Li3PTe2S2 (Pc)

This crystal was modelled from Ag3PS4 (Pmn21) by replacing 50% of the S by Te in an ordered pattern, then replacing Ag by Li.

PBEsol: plane-wave DFT (VASP), gave the structure
HSE06: hybrid DFT (VASP), at the PBEsol geometry

Computing times, on virtual CPUs of a shared AMD EPYC server
Method | k-points | One run
PBEsol (VASP) | 3×4×4 | 3.6 min on 2 CPUs
HSE06 (VASP) | 2×2×2 | 3.1 min on 8 CPUs
One run is the wall time to compute the 16-atom cell from scratch, at fixed geometry with those k-points, plus any analysis of its bands, orbitals and charges, which differs between methods.

Spin-orbit coupling is left out of the properties listed below, though the crystal holds Te. The formation energy's elemental references include orthorhombic P and the S8 molecule.

The crystal is monoclinic, Pc (No. 7), with a = 6.478 Å, b = 7.109 Å, c = 10.203 Å, β = 126.4°. Its sites are P 2a (0.435, 0.194, 0.9811); Te 2a (0.595, 0.128, 0.5083), 2a (0.797, 0.375, 0.2079); S 2a (0.138, 0.193, 0.0036), 2a (0.323, 0.687, 0.2650); Li 2a (0.033, 0.135, 0.5041), 2a (0.706, 0.723, 0.2850), 2a (0.260, 0.347, 0.2450). Li has 2 S at 2.36 to 2.51 and 2 Te at 2.68 to 2.98 Å.

Method | Band gap (eV) | Formation energy (eV/atom) | Volume per atom (Å³)
PBEsol | 1.27 | −0.687 | 23.64
HSE06 | 2.16 | n/a | n/a

In PBEsol the gap is direct; the valence edge is mainly Te p; the conduction edge is mainly Te p, P s and S p. The machine-learned potential PET-OMat-S+D3(BJ) has no result, as it relaxes the parent to another structure.